SnGeIn4Te8 (C2/m)

The starting structure is that of SnSb2Te4 (R-3m), with Sb replaced by In and half of the Sn replaced by Ge in one ordered arrangement.

How was it computed?
We optimised the atoms and lattice with plane-wave r2SCAN+rVV10 in our DFT code, keeping the symmetry. We then ran all-electron LDA (VWN) (FLEUR) on the result. For comparison we relaxed it with rVV10 (our DFT code).

Computing times, on virtual CPUs of a shared AMD EPYC server
Method | k-points | One run
r2SCAN+rVV10 (our DFT code) | 7×5×7 | 2.5 min on 4 CPUs
r2SCAN+rVV10 (VASP) | 7×5×7 | not given
rVV10 (our DFT code) | 7×5×7 | 2.6 min on 2 CPUs
LDA (VWN) (FLEUR) | 7×5×7 | not given
r2SCAN (our DFT code) | 7×5×7 | 87 s on 2 CPUs
HISS (our DFT code) | 4×3×4 | 60 s on 6 CPUs
HSE06 (VASP) | 4×3×4 | not given
One run is the wall time to compute the 14-atom cell from scratch, at fixed geometry with those k-points, plus any analysis of its bands, orbitals and charges, which differs between methods.

The density of states is a broadened average over interpolated bands, and can be 20% or more from the value at the Fermi level itself.

What does the calculation predict?
Property | Method and value
Formation energy (eV/atom) | r2SCAN+rVV10 gives −0.308, rVV10 gives −0.219
Volume per atom (Å³) | r2SCAN+rVV10 gives 30.81, rVV10 gives 32.20
Bulk modulus (GPa) | rVV10 gives 34
Density of states within 0.4 eV of E_F (states/eV per atom) | r2SCAN+rVV10 gives 0.25, rVV10 gives 0.37, LDA (VWN) gives 0.31
Shear modulus (GPa) | rVV10 gives 11
Highest phonon at Γ (cm⁻¹) | rVV10 gives 142

It has no band gap in r2SCAN+rVV10.

What is known of its stability?
At 0 K, rVV10 finds it unstable, with imaginary vibration at the zone centre (down to 45i cm⁻¹).

Where are the atoms?
The crystal is monoclinic, C2/m (No. 12), with a = 27.366 Å, b = 4.285 Å, c = 7.387 Å, β = 95.2°. Its sites are Ge 2a (0, 0, 0); In 4i (0.1352, 0, 0.713), 4i (0.6395, 0, 0.213); Sn 2d (0, 1/2, 1/2); Te 4i (0.3098, 0, 0.432), 4i (0.1920, 0, 0.061), 4i (0.0648, 0, 0.346), 4i (0.4368, 0, 0.136).